Crystal record: Ag5CuIn2 (Pmm2)

Ag5CuIn2 was modelled from Ag5CuSn2 (Pmm2; itself made from Ag3Sn by substitution) by replacing Sn by In.

VASP relaxed the cell in PBE, with PBE PAW potentials (Cu, Ag, In_d), a 500 eV cutoff, Gaussian smearing of 0.1 eV. A copy was also relaxed with the machine-learned potential PET-MAD-S 1.6.

Computing times, on virtual CPUs of a shared server
Method | k-points | One run
PBE (VASP) | 8×6×7 | 2.8 min on 4 CPUs
PET-MAD-S 1.6 | n/a | under 1 s on 1 CPU
One run is the wall time to compute the 8-atom cell from scratch, at fixed geometry with those k-points, plus any analysis of its bands, orbitals and charges, which differs between methods.

The density of states is a broadened average over interpolated bands, and can be 20% or more from the value at the Fermi level itself.

The crystal is orthorhombic (Pmm2). Its primitive cell in extended XYZ format, in Å:
8
Lattice="4.7808 0 0 0 5.9008 0 0 0 5.1775" pbc="T T T"
Cu 0 2.95 1.705
Ag 2.39 0 3.492
Ag 0 1.513 4.349
Ag 2.39 1.504 0.853
Ag 0 4.388 4.349
Ag 2.39 4.396 0.853
In 0 0 1.742
In 2.39 2.95 3.367

Formation energy (eV/atom): PBE gives −0.011, PET-MAD-S 1.6 gives −0.010
Volume per atom (Å³): PBE gives 18.26, PET-MAD-S 1.6 gives 17.58
Bulk modulus (GPa): PET-MAD-S 1.6 gives 82
Density of states at E_F (states/eV per atom): PBE gives 0.34

It has no band gap in PBE.

At 0 K, PET-MAD-S 1.6 finds no imaginary vibration in a supercell of 64 atoms.